Relaxed structures: Pd5SnPb

A uniaxial stress strained Pd5SnPb along [001]. Positive strain is tensile. Indices refer to the conventional cell of the ordered crystal (P4/mmm). The atoms and the rest of the lattice relaxed, so that the only stress is the imposed one.

Pd5SnPb (P4/mmm), -1% uniaxial strain along [001], relaxed in r2SCAN (VASP):
{"group": "P4/mmm", "cell": {"a": 4.067, "c": 7.574}, "sites": [["Pb", "1b", 0, 0, 0.5], ["Pd", "1a", 0, 0, 0], ["Pd", "4i", 0, 0.5, 0.253], ["Sn", "1c", 0.5, 0.5, 0]]}

Pd5SnPb (P4/mmm), -1% uniaxial strain along [001], relaxed in PBEsol (GPAW):
{"group": "P4/mmm", "cell": {"a": 4.027, "c": 7.524}, "sites": [["Pb", "1b", 0, 0, 0.5], ["Pd", "1a", 0, 0, 0], ["Pd", "4i", 0, 0.5, 0.2535], ["Sn", "1c", 0.5, 0.5, 0]]}

Pd5SnPb (P4/mmm), -0.5% uniaxial strain along [001], relaxed in r2SCAN (VASP):
{"group": "P4/mmm", "cell": {"a": 4.059, "c": 7.613}, "sites": [["Pb", "1b", 0, 0, 0.5], ["Pd", "1a", 0, 0, 0], ["Pd", "4i", 0, 0.5, 0.2528], ["Sn", "1c", 0.5, 0.5, 0]]}

Pd5SnPb (P4/mmm), -0.5% uniaxial strain along [001], relaxed in PBEsol (GPAW):
{"group": "P4/mmm", "cell": {"a": 4.019, "c": 7.562}, "sites": [["Pb", "1b", 0, 0, 0.5], ["Pd", "1a", 0, 0, 0], ["Pd", "4i", 0, 0.5, 0.2534], ["Sn", "1c", 0.5, 0.5, 0]]}

Pd5SnPb (P4/mmm), +0.5% uniaxial strain along [001], relaxed in r2SCAN (VASP):
{"group": "P4/mmm", "cell": {"a": 4.042, "c": 7.689}, "sites": [["Pb", "1b", 0, 0, 0.5], ["Pd", "1a", 0, 0, 0], ["Pd", "4i", 0, 0.5, 0.2526], ["Sn", "1c", 0.5, 0.5, 0]]}

Pd5SnPb (P4/mmm), +0.5% uniaxial strain along [001], relaxed in PBEsol (GPAW):
{"group": "P4/mmm", "cell": {"a": 4.003, "c": 7.638}, "sites": [["Pb", "1b", 0, 0, 0.5], ["Pd", "1a", 0, 0, 0], ["Pd", "4i", 0, 0.5, 0.2531], ["Sn", "1c", 0.5, 0.5, 0]]}

Pd5SnPb (P4/mmm), +1% uniaxial strain along [001], relaxed in r2SCAN (VASP):
{"group": "P4/mmm", "cell": {"a": 4.034, "c": 7.727}, "sites": [["Pb", "1b", 0, 0, 0.5], ["Pd", "1a", 0, 0, 0], ["Pd", "4i", 0, 0.5, 0.2524], ["Sn", "1c", 0.5, 0.5, 0]]}

Pd5SnPb (P4/mmm), +1% uniaxial strain along [001], relaxed in PBEsol (GPAW):
{"group": "P4/mmm", "cell": {"a": 3.995, "c": 7.676}, "sites": [["Pb", "1b", 0, 0, 0.5], ["Pd", "1a", 0, 0, 0], ["Pd", "4i", 0, 0.5, 0.253], ["Sn", "1c", 0.5, 0.5, 0]]}

Pd5SnPb (P4/mmm), +1% uniaxial strain along [001], other dimensions held, relaxed in r2SCAN (VASP):
{"group": "P4/mmm", "cell": {"a": 4.05, "c": 7.727}, "sites": [["Pb", "1b", 0, 0, 0.5], ["Pd", "1a", 0, 0, 0], ["Pd", "4i", 0, 0.5, 0.252], ["Sn", "1c", 0.5, 0.5, 0]]}

Pd5SnPb (P4/mmm), +1% uniaxial strain along [001], other dimensions held, relaxed in PBEsol (GPAW):
{"group": "P4/mmm", "cell": {"a": 4.011, "c": 7.676}, "sites": [["Pb", "1b", 0, 0, 0.5], ["Pd", "1a", 0, 0, 0], ["Pd", "4i", 0, 0.5, 0.2526], ["Sn", "1c", 0.5, 0.5, 0]]}
